PtAl2SnO6 (R3)

This crystal was derived from NiIn2SnO6 (R3) by replacing Ni by Pt, then replacing In by Al.

How was it computed?
Structure relaxed by r2SCAN in our DFT code. Relaxed separately: the hybrid HSE06 (our DFT code), PBEsol (our DFT code) and the machine-learned potential MACE-MPA-0.

Computing times, on virtual CPUs of a shared AMD EPYC server
Method | k-points | One run
r2SCAN (our DFT code) | 7×7×7 | 93 s on 1 CPU
r2SCAN (VASP) | 7×7×7 | not given
PBEsol (our DFT code) | 7×7×7 | 52 s on 1 CPU
MGGAC (VASP) | 7×7×7 | not given
r2SCAN (our DFT code, second run) | 7×7×7 | 44 s on 1 CPU
HSE06 (our DFT code) | 7×7×7 | 86 s on 4 CPUs
MACE-MPA-0 | n/a | under 1 s on 1 CPU
One run is the wall time to compute the 10-atom cell from scratch, at fixed geometry with those k-points, plus any analysis of its bands, orbitals and charges, which differs between methods.

Where are the atoms?
{"space_group": "R3 (No. 146, hexagonal axes)", "abc_angstrom": [5.139, 5.139, 13.628], "angles": [90, 90, 120], "sites": [["O", "9b", 0.269, 0.3483, 0.2703], ["O", "9b", 0.332, 0.0394, 0.1085], ["Pt", "3a", 0, 0, 0.9917], ["Al", "3a", 0, 0, 0.2051], ["Al", "3a", 0, 0, 0.7025], ["Sn", "3a", 0, 0, 0.4945]]}

Al has 6 O at 1.85 to 2.08 Å; Sn has 6 O at 2.05 to 2.11 Å; Pt has 6 O at 2.21 to 2.27 Å.

What does the calculation predict?
Property | r2SCAN | HSE06 | PBEsol | MACE-MPA-0
Formation energy (eV/atom) | −1.890 | −1.684 | −1.770 | −1.893
Volume per atom (Å³) | 10.39 | 10.34 | 10.44 | 10.66
Bulk modulus (GPa) | n/a | n/a | n/a | 161
Highest TO phonon at Γ (cm⁻¹) | n/a | n/a | 653 | 644

It has no band gap in r2SCAN. It has none in HSE06 either.

What is known of its stability?
At 0 K, PBEsol finds it unstable, with imaginary vibration at the zone centre (down to 195i cm⁻¹).